Crystal record: Ba4Cu3Ag3 (P2/m)

This crystal was derived from Ba2Au3 (R-3m) by replacing Au by Cu, then making a 1 + 1 superlattice of Cu and Ag (10-10) planes.

How was it computed?
The geometry is from r2SCAN (VASP, 520 eV cutoff) under symmetry constraints. Values from PBEsol (VASP) and the machine-learned potential PET-OMat-S follow a separate relaxation.

Computing times, on virtual CPUs of a shared Intel Xeon server
Method | k-points | One run
r2SCAN (VASP) | 7×5×4 | not given
r2SCAN (GPAW) | 7×5×4 | 10 min on 8 CPUs
PBEsol (VASP) | 7×5×4 | not given
TM (VASP) | 7×5×4 | not given
PET-OMat-S | n/a | under 1 s on 1 CPU
One run is the wall time to compute the 10-atom cell from scratch, at fixed geometry with those k-points, plus any analysis of its bands, orbitals and charges, which differs between methods.

The density of states is a broadened average over interpolated bands, and can be 20% or more from the value at the Fermi level itself. The k-mesh alone can make changes of about 3% in the density of states, so its trend here is hardly resolved.

Where are the atoms?
data_Ba4Cu3Ag3
_symmetry_space_group_name_H-M 'P2/m'
_symmetry_Int_Tables_number 10
_cell_length_a 8.079
_cell_length_b 4.645
_cell_length_c 8.777
_cell_angle_alpha 90
_cell_angle_beta 107.87
_cell_angle_gamma 90
loop_
_atom_site_label
_atom_site_fract_x
_atom_site_fract_y
_atom_site_fract_z
Ba1 0.4197 0 0.2395
Ba2 0.0923 0.5 0.7567
Ag1 0 0 0
Cu1 0.5 0.5 0
Ag2 0.1766 0 0.4944
Cu2 0.3452 0.5 0.4964

What does the calculation predict?
Property | Method and value
Formation energy (eV/atom) | r2SCAN gives −0.079, PBEsol gives −0.040, PET-OMat-S gives −0.102
Volume per atom (Å³) | r2SCAN gives 31.35, PBEsol gives 29.63, PET-OMat-S gives 32.12
Bulk modulus (GPa) | PET-OMat-S gives 25
Density of states within 0.4 eV of E_F (states/eV per atom) | r2SCAN gives 0.53, PBEsol gives 0.52

It has no band gap in r2SCAN.

What is known of its stability?
At 0 K, PET-OMat-S finds no imaginary vibration in a supercell of 80 atoms.